Relaxed structures: InP

In InP, one In atom in 16 was replaced by Sc, Re or Ir. All runs used one cell of 32 atoms, in which the atoms and the lattice relaxed.

InP (F-43m), relaxed in MS1 (VASP):
{"group": "F-43m", "cell": {"a": 5.927}, "sites": [["In", "4a", 0, 0, 0], ["P", "4d", 0.25, 0.25, 0.75]]}

Sc substituting for In in InP (F-43m), 1 in 16, relaxed in r2SCAN (VASP):
{"group": "I-43m", "cell": {"a": 11.816}, "sites": [["In", "6b", 0, 0, 0.5], ["In", "24g", 0.0006, 0.2504, 0.7496], ["P", "8c", 0.1251, 0.1251, 0.8749], ["P", "24g", 0.1247, 0.1247, 0.3747], ["Sc", "2a", 0, 0, 0]]}

Sc substituting for In in InP (F-43m), 1 in 16, relaxed in PBEsol (Quantum ESPRESSO):
{"group": "I-43m", "cell": {"a": 11.751}, "sites": [["In", "6b", 0, 0, 0.5], ["In", "24g", 0.0007, 0.2503, 0.7497], ["P", "8c", 0.1247, 0.1247, 0.8753], ["P", "24g", 0.1247, 0.1247, 0.3747], ["Sc", "2a", 0, 0, 0]]}

Sc substituting for In in InP (F-43m), 1 in 16, relaxed in MS1 (VASP):
{"group": "I-43m", "cell": {"a": 11.867}, "sites": [["In", "6b", 0, 0, 0.5], ["In", "24g", 0.0022, 0.2512, 0.7488], ["P", "8c", 0.1257, 0.1257, 0.8743], ["P", "24g", 0.1241, 0.1241, 0.3738], ["Sc", "2a", 0, 0, 0]]}

Sc substituting for In in InP (F-43m), 1 in 16, relaxed in LDA (SIESTA):
{"group": "I-43m", "cell": {"a": 11.71}, "sites": [["In", "6b", 0, 0, 0.5], ["In", "24g", 0.0006, 0.2501, 0.7499], ["P", "8c", 0.1241, 0.1241, 0.8759], ["P", "24g", 0.1248, 0.1248, 0.3748], ["Sc", "2a", 0, 0, 0]]}

Re substituting for In in InP (F-43m), 1 in 16, relaxed in r2SCAN (VASP):
{"group": "I-43m", "cell": {"a": 11.743}, "sites": [["In", "6b", 0, 0, 0.5], ["In", "24g", 0.0003, 0.2474, 0.2474], ["P", "8c", 0.1136, 0.1136, 0.8864], ["P", "24g", 0.1245, 0.3737, 0.6263], ["Re", "2a", 0, 0, 0]]}

Re substituting for In in InP (F-43m), 1 in 16, relaxed in PBEsol (Quantum ESPRESSO):
{"group": "I-43m", "cell": {"a": 11.681}, "sites": [["In", "6b", 0, 0, 0.5], ["In", "24g", 0, 0.2473, 0.2473], ["P", "8c", 0.113, 0.113, 0.887], ["P", "24g", 0.1245, 0.3737, 0.6263], ["Re", "2a", 0, 0, 0]]}

Re substituting for In in InP (F-43m), 1 in 16, relaxed in MS1 (VASP):
{"group": "I-43m", "cell": {"a": 11.79}, "sites": [["In", "6b", 0, 0, 0.5], ["In", "24g", 0.0002, 0.2471, 0.2471], ["P", "8c", 0.1133, 0.1133, 0.8867], ["P", "24g", 0.1245, 0.3736, 0.6264], ["Re", "2a", 0, 0, 0]]}

Re substituting for In in InP (F-43m), 1 in 16, relaxed in LDA (SIESTA):
{"group": "I-43m", "cell": {"a": 11.642}, "sites": [["In", "6b", 0, 0, 0.5], ["In", "24g", 0, 0.2471, 0.2471], ["P", "8c", 0.1128, 0.1128, 0.8872], ["P", "24g", 0.1245, 0.3736, 0.6264], ["Re", "2a", 0, 0, 0]]}

Ir substituting for In in InP (F-43m), 1 in 16, spin-polarized, relaxed in r2SCAN (VASP):
{"group": "I-43m", "cell": {"a": 11.738}, "sites": [["In", "6b", 0, 0, 0.5], ["In", "24g", 0.0006, 0.2467, 0.7532], ["Ir", "2a", 0, 0, 0], ["P", "8c", 0.1126, 0.1126, 0.8874], ["P", "24g", 0.1251, 0.3738, 0.6262]]}

Ir substituting for In in InP (F-43m), 1 in 16, spin-polarized, relaxed in PBEsol (Quantum ESPRESSO):
{"group": "I-43m", "cell": {"a": 11.675}, "sites": [["In", "6b", 0, 0, 0.5], ["In", "24g", 0.0011, 0.2467, 0.7533], ["Ir", "2a", 0, 0, 0], ["P", "8c", 0.1123, 0.1123, 0.8877], ["P", "24g", 0.1253, 0.374, 0.626]]}

Ir substituting for In in InP (F-43m), 1 in 16, spin-polarized, relaxed in MS1 (VASP):
{"group": "I-43m", "cell": {"a": 11.785}, "sites": [["In", "6b", 0, 0, 0.5], ["In", "24g", 0.0004, 0.2465, 0.7535], ["Ir", "2a", 0, 0, 0], ["P", "8c", 0.1123, 0.1123, 0.8877], ["P", "24g", 0.125, 0.3737, 0.6263]]}

Ir substituting for In in InP (F-43m), 1 in 16, spin-polarized, relaxed in LDA (SIESTA):
{"group": "I-43m", "cell": {"a": 11.638}, "sites": [["In", "6b", 0, 0, 0.5], ["In", "24g", 0.0011, 0.2465, 0.7535], ["Ir", "2a", 0, 0, 0], ["P", "8c", 0.1123, 0.1123, 0.8877], ["P", "24g", 0.1253, 0.3739, 0.6261]]}
